Relaxed structures: ZrTi2N3

One point defect at a time was put into ZrTi2N3: N vacancy (next to 5 Ti and 1 Zr); Ti vacancy; Ti-on-Zr antisite. The perfect cell has 30 atoms. Its lattice was held, and the atoms relaxed.

A neutral N vacancy (next to 5 Ti and 1 Zr) in ZrTi2N3 (I4/mmm), 30-atom cell, relaxed in r2SCAN:
{"group": "I4", "cell": {"a": 6.931, "c": 13.107}, "sites": [["N", "2a", 0, 0, 0.1702], ["N", "2a", 0, 0, 0.5014], ["N", "8c", 0.1005, 0.2998, 0.999], ["N", "8c", 0.1011, 0.2998, 0.6711], ["N", "8c", 0.1024, 0.3003, 0.3299], ["Ti", "2a", 0, 0, 0.3263], ["Ti", "2a", 0, 0, 0.6682], ["Ti", "8c", 0.1023, 0.3045, 0.1723], ["Ti", "8c", 0.1076, 0.3144, 0.8267], ["Zr", "2a", 0, 0, 0.0043], ["Zr", "8c", 0.1016, 0.3011, 0.5008]]}

A neutral N vacancy (next to 5 Ti and 1 Zr) in ZrTi2N3 (I4/mmm), 30-atom cell, relaxed in PBE:
{"group": "I4", "cell": {"a": 6.952, "c": 13.138}, "sites": [["N", "2a", 0, 0, 0.1705], ["N", "2a", 0, 0, 0.5015], ["N", "8c", 0.1004, 0.2995, 0.9988], ["N", "8c", 0.1011, 0.2994, 0.6714], ["N", "8c", 0.1031, 0.3006, 0.3298], ["Ti", "2a", 0, 0, 0.3268], ["Ti", "2a", 0, 0, 0.6665], ["Ti", "8c", 0.1031, 0.305, 0.1719], ["Ti", "8c", 0.1084, 0.3157, 0.8271], ["Zr", "2a", 0, 0, 0.0053], ["Zr", "8c", 0.1017, 0.3012, 0.5008]]}

A neutral Ti vacancy in ZrTi2N3 (I4/mmm), 30-atom cell, relaxed in r2SCAN:
{"group": "I4", "cell": {"a": 6.931, "c": 13.107}, "sites": [["N", "2a", 0, 0, 0.3123], ["N", "2a", 0, 0, 0.6274], ["N", "2a", 0, 0, 0.9654], ["N", "8c", 0.0994, 0.2993, 0.7999], ["N", "8c", 0.1008, 0.2986, 0.4702], ["N", "8c", 0.1034, 0.313, 0.1301], ["Ti", "2a", 0, 0, 0.4764], ["Ti", "8c", 0.0912, 0.287, 0.9767], ["Ti", "8c", 0.1226, 0.3092, 0.6254], ["Zr", "2a", 0, 0, 0.7907], ["Zr", "8c", 0.099, 0.2975, 0.2982]]}

A neutral Ti vacancy in ZrTi2N3 (I4/mmm), 30-atom cell, relaxed in PBE:
{"group": "I4", "cell": {"a": 6.952, "c": 13.138}, "sites": [["N", "2a", 0, 0, 0.0275], ["N", "2a", 0, 0, 0.366], ["N", "2a", 0, 0, 0.7118], ["N", "8c", 0.0993, 0.2994, 0.1999], ["N", "8c", 0.1011, 0.2988, 0.8703], ["N", "8c", 0.1028, 0.312, 0.5298], ["Ti", "2a", 0, 0, 0.8762], ["Ti", "8c", 0.0916, 0.2873, 0.3763], ["Ti", "8c", 0.1216, 0.3086, 0.0259], ["Zr", "2a", 0, 0, 0.191], ["Zr", "8c", 0.099, 0.2975, 0.6981]]}

A neutral Ti-on-Zr antisite in ZrTi2N3 (I4/mmm), 30-atom cell, relaxed in r2SCAN:
{"group": "I4/m", "cell": {"a": 6.931, "c": 13.107}, "sites": [["N", "2b", 0, 0, 0.5], ["N", "4e", 0, 0, 0.165], ["N", "8h", 0.0985, 0.2923, 0], ["N", "16i", 0.0991, 0.2998, 0.33], ["Ti", "2a", 0, 0, 0], ["Ti", "4e", 0, 0, 0.3254], ["Ti", "16i", 0.0965, 0.2944, 0.1731], ["Zr", "8h", 0.1021, 0.3017, 0.5]]}

A neutral Ti-on-Zr antisite in ZrTi2N3 (I4/mmm), 30-atom cell, relaxed in PBE:
{"group": "I4/m", "cell": {"a": 6.952, "c": 13.138}, "sites": [["N", "2b", 0, 0, 0.5], ["N", "4e", 0, 0, 0.1654], ["N", "8h", 0.0985, 0.2922, 0], ["N", "16i", 0.0992, 0.2999, 0.3299], ["Ti", "2a", 0, 0, 0], ["Ti", "4e", 0, 0, 0.3259], ["Ti", "16i", 0.0971, 0.295, 0.1728], ["Zr", "8h", 0.1019, 0.3017, 0.5]]}
